Relaxed structures: CuHg2GaTe4

One point defect at a time was put into CuHg2GaTe4: Te vacancy; Te-on-Hg antisite (site 1 of 2); Cu interstitial. The perfect cell has 32 atoms. Its lattice was held, and the atoms relaxed.

A neutral Te vacancy in CuHg2GaTe4 (I-4), 32-atom cell, relaxed in r2SCAN:
31
Lattice="-6.3245 6.3245 0 -6.3245 -6.3245 0 6.3245 0 12.4438" pbc="T T T"
Hg -3.283 -3.188 0.045
Cu -6.221 0.008 0.239
Cu -0.459 0.368 0.43
Te -4.799 1.826 1.327
Te -7.702 -1.727 1.399
Te -1.431 -1.637 1.574
Te -4.892 -4.86 1.669
Hg -3.228 0.158 2.96
Ga -6.296 -3.121 3.124
Hg -9.288 -0.233 3.123
Ga -6.262 3.083 3.107
Te -4.624 -1.748 4.668
Te -7.906 1.726 4.714
Te -1.575 1.784 4.728
Te -4.665 4.434 4.781
Hg 0.115 0.036 6.129
Cu -3.082 -3.12 6.217
Hg -6.216 0.006 6.176
Cu -3.117 3.074 6.363
Te -1.61 -1.655 7.731
Te 1.892 1.607 7.772
Te -1.721 4.734 7.786
Te -4.465 1.444 7.917
Hg -0.302 2.727 9.104
Hg 0.018 -3.331 9.449
Ga -3.019 -0.211 9.428
Ga 3.222 -0.038 9.459
Te 1.522 -1.386 10.968
Te -1.763 -4.783 11.081
Hg -3.68 -2.179 11.146
Te -1.569 1.261 11.103

A neutral Te vacancy in CuHg2GaTe4 (I-4), 32-atom cell, relaxed in PBEsol:
31
Lattice="-6.27 6.27 0 -6.27 -6.27 0 6.27 0 12.3505" pbc="T T T"
Cu -6.133 0.066 0.201
Cu -0.465 0.364 0.433
Te -4.695 1.862 1.258
Te -7.633 -1.629 1.367
Te -1.448 -1.629 1.528
Te -4.854 -4.809 1.638
Hg -3.157 0.174 2.926
Ga -6.251 -3.076 3.088
Hg -9.263 -0.206 3.117
Ga -6.198 3.076 3.058
Te -4.586 -1.684 4.616
Te -7.835 1.711 4.664
Te -1.567 1.769 4.697
Te -4.632 4.4 4.765
Cu -3.06 -3.077 6.119
Hg 0.086 0.024 6.14
Hg -6.161 0.037 6.173
Cu -3.113 3.015 6.317
Te -1.622 -1.666 7.676
Te 1.868 1.627 7.677
Te -1.735 4.696 7.681
Te -4.386 1.381 7.897
Hg -0.341 2.697 8.988
Hg 0.037 -3.312 9.307
Ga 3.172 -0.027 9.367
Ga -3.061 -0.373 9.509
Te 1.477 -1.375 10.872
Te -1.722 -4.739 10.982
Te -1.543 1.254 11.004
Hg -3.5 -2.265 11.355
Hg 3.014 -3.183 12.33

A neutral Te-on-Hg antisite (site 1 of 2) in CuHg2GaTe4 (I-4), 32-atom cell, relaxed in r2SCAN:
32
Lattice="-6.3245 6.3245 0 -6.3245 -6.3245 0 6.3245 0 12.4438" pbc="T T T"
Hg -3.133 -3.13 0.037
Hg -3.142 3.118 0.026
Cu -6.305 0.007 0.07
Te -4.998 -4.733 1.465
Te -1.376 -1.442 1.507
Te -7.678 -1.571 1.551
Te -4.967 1.598 1.59
Hg -9.691 -0.184 2.952
Hg -3.1 0.124 3.134
Ga -6.336 3.289 3.124
Ga -6.293 -3.166 3.159
Te -2.018 -4.2 4.344
Te -4.73 -1.714 4.766
Te -1.592 1.844 4.799
Te -4.712 4.494 4.816
Te -7.103 -0.259 5.614
Cu -3.137 -3.055 6.348
Hg -0.046 -0.013 6.252
Cu -3.279 3.009 6.416
Te -4.59 1.308 7.744
Te 1.835 1.572 7.738
Te -1.682 -1.617 7.878
Te -1.85 4.509 7.921
Hg 0.281 -3.227 9.268
Ga 3.203 0.006 9.382
Ga -3.029 0.096 9.41
Hg 0.246 3.179 9.44
Te -1.525 -4.871 10.876
Te -4.657 -1.302 11.012
Te 1.579 -1.347 10.976
Te -1.446 1.46 11.018
Cu -0.035 -6.272 12.376

A neutral Te-on-Hg antisite (site 1 of 2) in CuHg2GaTe4 (I-4), 32-atom cell, relaxed in PBEsol:
32
Lattice="-6.27 6.27 0 -6.27 -6.27 0 6.27 0 12.3505" pbc="T T T"
Cu -6.232 0.002 0.034
Hg -3.143 3.102 0.038
Hg -3.135 -3.119 0.075
Te -4.905 -4.767 1.495
Te -7.578 -1.572 1.5
Te -1.383 -1.406 1.477
Te -4.923 1.558 1.572
Hg -9.476 -0.221 3.025
Ga -6.209 -3.155 3.13
Hg -3.091 0.096 3.143
Ga -6.278 3.277 3.083
Te -2.079 -4.066 4.275
Te -4.698 -1.679 4.777
Te -1.604 1.845 4.764
Te -4.667 4.455 4.803
Te -7.085 -0.196 5.537
Hg -0.047 0.014 6.176
Cu -3.113 -3.014 6.34
Cu -3.268 2.985 6.377
Te -4.579 1.268 7.644
Te 1.818 1.562 7.677
Te -1.64 -1.595 7.814
Te -1.799 4.462 7.81
Hg 0.251 -3.234 9.192
Ga 3.194 -0.011 9.3
Ga -3.004 0.101 9.334
Hg 0.231 3.14 9.363
Te -1.511 -4.815 10.813
Te 1.564 -1.371 10.878
Te -4.637 -1.291 10.928
Te -1.432 1.467 10.947
Cu -0.027 -6.202 12.288

A neutral Cu interstitial in CuHg2GaTe4 (I-4), 32-atom cell, relaxed in r2SCAN:
33
Lattice="-6.3245 6.3245 0 -6.3245 -6.3245 0 6.3245 0 12.4438" pbc="T T T"
Cu -0.006 0.004 0.041
Te -4.936 -4.594 1.386
Te -7.749 -1.577 1.433
Te -4.978 1.573 1.437
Te -1.464 -1.588 1.481
Cu -5.501 5.735 2.381
Hg -9.341 0.136 2.996
Ga -6.371 -3.128 3.071
Hg -3.235 0.046 3.069
Ga -6.387 3.103 3.057
Te -1.629 1.786 4.642
Te -4.801 4.564 4.621
Te -4.759 -1.758 4.654
Te -7.958 1.795 4.725
Cu -3.15 3.185 6.127
Cu -3.224 -3.132 6.156
Hg -6.322 -0.008 6.222
Hg -0.063 0.015 6.227
Te -1.835 -1.624 7.679
Te 1.758 1.627 7.661
Te -4.556 1.662 7.657
Te -1.837 4.742 7.671
Ga -3.203 0.014 9.239
Hg -0.011 3.215 9.233
Hg -0.064 -3.198 9.284
Ga 3.128 0.035 9.268
Te 1.474 -1.327 10.828
Te -1.475 1.293 10.791
Te -1.579 -4.977 10.911
Te -4.816 -1.33 10.863
Hg -3.07 3.202 11.98
Hg -3.218 -3.148 12.311
Cu -0.017 -0.02 12.442

A neutral Cu interstitial in CuHg2GaTe4 (I-4), 32-atom cell, relaxed in PBEsol:
33
Lattice="-6.27 6.27 0 -6.27 -6.27 0 6.27 0 12.3505" pbc="T T T"
Cu -0.011 -0.004 0.038
Te -4.891 -4.58 1.376
Te -1.488 -1.56 1.447
Te -7.686 -1.541 1.418
Te -4.924 1.563 1.408
Cu -5.471 5.627 2.353
Hg -9.285 0.126 2.993
Hg -3.217 0.051 3.043
Ga -6.329 3.096 3.02
Ga -6.317 -3.098 3.05
Te -4.707 -1.732 4.629
Te -1.623 1.756 4.613
Te -4.733 4.534 4.608
Te -7.898 1.786 4.689
Cu -3.193 -3.103 6.11
Cu -3.115 3.154 6.082
Hg -6.273 0.008 6.163
Hg -0.053 0.017 6.176
Te -1.806 -1.618 7.611
Te 1.738 1.629 7.599
Te -4.525 1.664 7.587
Te -1.808 4.696 7.601
Hg -0.056 -3.16 9.214
Ga -3.178 0.016 9.166
Ga 3.107 0.036 9.203
Hg -0.014 3.19 9.167
Te -1.448 1.288 10.711
Te -1.543 -4.922 10.838
Te -4.784 -1.327 10.792
Te 1.461 -1.33 10.76
Hg -3.067 3.135 11.927
Hg -3.174 -3.112 12.222
Cu -0.01 -0.016 12.344
